Crystal record: ZrNiGe (P4/nmm)

The starting structure is a calculated one from the Alexandria database (agm002295680).

How was it computed?
Structure relaxed by r2SCAN in our DFT code. Relaxed separately: PBEsol (our DFT code).

Computing times, on virtual CPUs of a shared AMD EPYC server
Method | k-points | One run
r2SCAN (our DFT code) | 10×10×6 | 43 s on 1 CPU
PBEsol (our DFT code) | 10×10×6 | 29 s on 1 CPU
OFR2 (VASP) | 10×10×6 | not given
rSCAN (VASP) | 10×10×6 | not given
HSE06 (our DFT code) | 8×8×5 | 41 s on 4 CPUs
PBEsol+DMFT (w2dynamics) | 12×12×8 | not given
One run is the wall time to compute the 6-atom cell from scratch, at fixed geometry with those k-points, plus any analysis of its bands, orbitals and charges, which differs between methods. DMFT's k-points and times are for primitive cells, which can have fewer atoms, and one run covers its bands and all the iterations of its loop.

The properties listed below are for a state with no moment on Ni. The plasma energy is the unscreened one, from the bands' slopes on the Fermi surface, which was sampled on a fine grid of its own, and not on the k-mesh. It is not the plasmon's energy, which is shifted by transitions between bands. Among metals that have been measured, Drude fits to optical data mostly come within 10% of such values for simple and noble metals. They are up to about 40% lower for transition metals and their compounds, and lower still for strongly correlated ones. The mean over directions is a root mean square, and can be far from the value in any one direction: here the values in the basal plane and along c differ by a factor of up to 1.6. The resistivity is only the part that phonons cause in a perfect, ordered crystal, by the Boltzmann equation with harmonic phonons and no thermal expansion. In tests, half of 74 compounds measured 1.1 to 2 times r2SCAN's value, or 1.2 to 2.1 times PBEsol's, in part from their defects. A quarter measured more, carbides often several times as much, and a few about a third less than was computed. The mean over directions is the inverse of the mean conductivity, and is near a polycrystal's value.

What does the calculation predict?
Formation energy (eV/atom): r2SCAN gives −0.793, PBEsol gives −0.828
Volume per atom (Å³): r2SCAN gives 15.78, PBEsol gives 15.46
Resistivity from phonons at 300 K (mean over directions), in μΩ cm: r2SCAN gives 38.8, PBEsol gives 34.4
Drude plasma energy (mean over directions), in eV: r2SCAN gives 2.75, PBEsol gives 2.77

It has no band gap in r2SCAN, and the states at the Fermi level are mainly Ni d and Zr d. It has none in HSE06 either. Dynamical mean-field theory (PBEsol+DMFT in w2dynamics; U = 8.5 eV and J = 0.93 eV on Ni d) describes the paramagnet at 600 K. Such results depend on U and J. The paramagnet is a Fermi liquid. It has a mass enhancement of 1.3 and no large unscreened d moment.

What is known of its stability?
At 0 K, r2SCAN finds no imaginary vibration in a supercell of 192 atoms.

Where are the atoms?
The crystal is tetragonal (P4/nmm). Its primitive cell in POSCAR format:
ZrNiGe
1.0
3.8398 0 0
0 3.8398 0
0 0 6.4224
Ni Ge Zr
2 2 2
Direct
0 0 0
0.5 0.5 0
0.5 0 0.7632
0 0.5 0.2368
0.5 0 0.3228
0 0.5 0.6772